Relaxed structures: Mg4AlSb

One point defect at a time was put into Mg4AlSb: Mg vacancy (10-fold site); Mg interstitial. The perfect cell has 24 atoms. Its lattice was held, and the atoms relaxed.

A neutral Mg vacancy (10-fold site) in Mg4AlSb (R-3m), 24-atom cell, relaxed in PBEsol (VASP):
{"group": "R3m", "cell": {"a": 9.376, "c": 23.651}, "sites": [["Al", "3a", 0, 0, 0.4995], ["Al", "9b", 0.1668, 0.3336, 0.8335], ["Mg", "3a", 0, 0, 0.3837], ["Mg", "3a", 0, 0, 0.6156], ["Mg", "3a", 0, 0, 0.8716], ["Mg", "9b", 0.0044, 0.5022, 0.8665], ["Mg", "9b", 0.1673, 0.3345, 0.9489], ["Mg", "9b", 0.1678, 0.3356, 0.4652], ["Mg", "9b", 0.1732, 0.3465, 0.7187], ["Sb", "3a", 0, 0, 0.9983], ["Sb", "9b", 0.1674, 0.3348, 0.3336]]}

A neutral Mg interstitial in Mg4AlSb (R-3m), 24-atom cell, relaxed in PBEsol (VASP):
{"group": "R3m", "cell": {"a": 9.376, "c": 23.651}, "sites": [["Al", "3a", 0, 0, 0.4994], ["Al", "9b", 0.1708, 0.3417, 0.8357], ["Mg", "3a", 0, 0, 0.1218], ["Mg", "3a", 0, 0, 0.2422], ["Mg", "3a", 0, 0, 0.3845], ["Mg", "3a", 0, 0, 0.6166], ["Mg", "3a", 0, 0, 0.8659], ["Mg", "9b", 0.0104, 0.5052, 0.3859], ["Mg", "9b", 0.0157, 0.5079, 0.6179], ["Mg", "9b", 0.1675, 0.3349, 0.4662], ["Mg", "9b", 0.1727, 0.3454, 0.2004], ["Sb", "3a", 0, 0, 0.0015], ["Sb", "9b", 0.002, 0.501, 0.0001]]}
